Computed properties of LaPd2Al (P63/mmc)

LaPd2Al was derived from BaPd2Al (P63/mmc) by replacing Ba by La.

Our DFT code relaxed the cell in r2SCAN, with our DFT code's soft PAW datasets, plane waves to 500 eV, Gaussian smearing of 0.1 eV. That geometry also served for the hybrid HSE06 (our DFT code). A copy was also relaxed with PBEsol (our DFT code).

Computing times, on virtual CPUs of a shared AMD EPYC server
Method | k-points | One run
r2SCAN (our DFT code) | 10×10×4 | 50 s on 1 CPU
PBEsol (our DFT code) | 10×10×4 | 29 s on 1 CPU
mBEEF (VASP) | 10×10×4 | not given
SCAN (VASP) | 10×10×4 | not given
HSE06 (our DFT code) | 8×8×3 | 53 s on 4 CPUs
One run is the wall time to compute the 8-atom cell from scratch, at fixed geometry with those k-points, plus any analysis of its bands, orbitals and charges, which differs between methods.

The resistivity is only the part that phonons cause in a perfect, ordered crystal, by the Boltzmann equation with harmonic phonons and no thermal expansion. In tests, half of 74 compounds measured 1.1 to 2 times r2SCAN's value, or 1.2 to 2.1 times PBEsol's, in part from their defects. A quarter measured more, carbides often several times as much, and a few about a third less than was computed. The mean over directions is the inverse of the mean conductivity, and is near a polycrystal's value. HSE06 tends to make a metal's bands too wide and its moments too large, so a GGA is often nearer to measurement. The density of states is a broadened average over interpolated bands, and can be 20% or more from the value at the Fermi level itself.

The crystal is hexagonal (P63/mmc). Its primitive cell in extended XYZ format, in Å:
8
Lattice="4.4087 0 0 -2.2043 3.818 0 0 0 9.9021" pbc="T T T"
Al 0 0 0
Al 0 0 4.951
Pd 0 2.545 5.578
Pd 2.204 1.273 4.324
Pd 2.204 1.273 0.627
Pd 0 2.545 9.275
La 0 2.545 2.476
La 2.204 1.273 7.427

Property | Method and value
Formation energy (eV/atom) | r2SCAN gives −0.910, PBEsol gives −0.859
Volume per atom (Å³) | r2SCAN gives 20.83, PBEsol gives 20.13
Resistivity from phonons at 300 K (mean over directions), in μΩ cm | r2SCAN gives 19.9, PBEsol gives 18.8
Bulk modulus (GPa) | PBEsol gives 94
Density of states at E_F (states/eV per atom) | r2SCAN gives 0.52, HSE06 gives 0.45, PBEsol gives 0.53

It has no band gap in r2SCAN. It has none in HSE06 either.

At 0 K, r2SCAN finds no imaginary vibration in a supercell of 256 atoms.